Relaxed structures: KLaZr2O6

Biaxial strain was applied to KLaZr2O6 in the (001) plane. Positive strain is tensile. The atoms and the rest of the lattice relaxed, so that the only stress is the imposed one.

KLaZr2O6 (I-42m), unstable to distortion according to a learned potential, relaxed in PBE (VASP):
{"group": "I-42m", "cell": {"a": 5.78, "c": 8.458}, "sites": [["K", "2a", 0, 0, 0], ["La", "2b", 0, 0, 0.5], ["O", "4c", 0, 0.5, 0], ["O", "8i", 0.1897, 0.1897, 0.7246], ["Zr", "4d", 0, 0.5, 0.25]]}

KLaZr2O6 (I-42m), -0.8% biaxial strain in the (001) plane, relaxed in PBE (VASP):
{"group": "I-42m", "cell": {"a": 5.734, "c": 8.504}, "sites": [["K", "2a", 0, 0, 0], ["La", "2b", 0, 0, 0.5], ["O", "4c", 0, 0.5, 0], ["O", "8i", 0.1882, 0.1882, 0.7244], ["Zr", "4d", 0, 0.5, 0.25]]}

KLaZr2O6 (I-42m), +0.8% biaxial strain in the (001) plane, relaxed in PBE (VASP):
{"group": "I-42m", "cell": {"a": 5.826, "c": 8.414}, "sites": [["K", "2a", 0, 0, 0], ["La", "2b", 0, 0, 0.5], ["O", "4c", 0, 0.5, 0], ["O", "8i", 0.1911, 0.1911, 0.7248], ["Zr", "4d", 0, 0.5, 0.25]]}

KLaZr2O6 (I-42m), +1.6% biaxial strain in the (001) plane, relaxed in PBE (VASP):
{"group": "I-42m", "cell": {"a": 5.872, "c": 8.374}, "sites": [["K", "2a", 0, 0, 0], ["La", "2b", 0, 0, 0.5], ["O", "4c", 0, 0.5, 0], ["O", "8i", 0.1923, 0.1923, 0.7248], ["Zr", "4d", 0, 0.5, 0.25]]}

KLaZr2O6 (I-42m), +1.6% biaxial strain in the (001) plane, other dimensions held, relaxed in PBE (VASP):
{"group": "I-42m", "cell": {"a": 5.872, "c": 8.458}, "sites": [["K", "2a", 0, 0, 0], ["La", "2b", 0, 0, 0.5], ["O", "4c", 0, 0.5, 0], ["O", "8i", 0.1921, 0.1921, 0.7242], ["Zr", "4d", 0, 0.5, 0.25]]}
